Relaxed structures: IrRh2Al3

One point defect at a time was put into IrRh2Al3: Ir-on-Al antisite (next to 8 Rh); Ir vacancy. The perfect cell has 24 atoms. Its lattice was held, and the atoms relaxed.

A neutral Ir-on-Al antisite (next to 8 Rh) in IrRh2Al3 (P4/mmm), 24-atom cell, relaxed in r2SCAN:
{"group": "I4/mmm", "cell": {"a": 5.963, "c": 17.913}, "sites": [["Al", "2a", 0, 0, 0], ["Al", "4c", 0, 0.5, 0], ["Al", "4e", 0, 0, 0.1676], ["Al", "4e", 0, 0, 0.3376], ["Al", "8g", 0, 0.5, 0.1657], ["Ir", "2b", 0, 0, 0.5], ["Ir", "8f", 0.25, 0.25, 0.25], ["Rh", "16m", 0.2451, 0.2451, 0.0846]]}

A neutral Ir-on-Al antisite (next to 8 Rh) in IrRh2Al3 (P4/mmm), 24-atom cell, relaxed in PBEsol:
{"group": "I4/mmm", "cell": {"a": 5.953, "c": 17.88}, "sites": [["Al", "2a", 0, 0, 0], ["Al", "4c", 0, 0.5, 0], ["Al", "4e", 0, 0, 0.1676], ["Al", "4e", 0, 0, 0.3379], ["Al", "8g", 0, 0.5, 0.1656], ["Ir", "2b", 0, 0, 0.5], ["Ir", "8f", 0.25, 0.25, 0.25], ["Rh", "16m", 0.2451, 0.2451, 0.0844]]}

A neutral Ir vacancy in IrRh2Al3 (P4/mmm), 24-atom cell, relaxed in r2SCAN:
{"group": "I4/mmm", "cell": {"a": 5.963, "c": 17.913}, "sites": [["Al", "8f", 0.25, 0.25, 0.25], ["Al", "16m", 0.2429, 0.2429, 0.0817], ["Ir", "2b", 0, 0, 0.5], ["Ir", "4c", 0, 0.5, 0], ["Rh", "4e", 0, 0, 0.1691], ["Rh", "4e", 0, 0, 0.3354], ["Rh", "8g", 0, 0.5, 0.1663]]}

A neutral Ir vacancy in IrRh2Al3 (P4/mmm), 24-atom cell, relaxed in PBEsol:
{"group": "I4/mmm", "cell": {"a": 5.953, "c": 17.88}, "sites": [["Al", "8f", 0.25, 0.25, 0.25], ["Al", "16m", 0.2424, 0.2424, 0.0817], ["Ir", "2b", 0, 0, 0.5], ["Ir", "4c", 0, 0.5, 0], ["Rh", "4e", 0, 0, 0.1693], ["Rh", "4e", 0, 0, 0.3355], ["Rh", "8g", 0, 0.5, 0.1663]]}
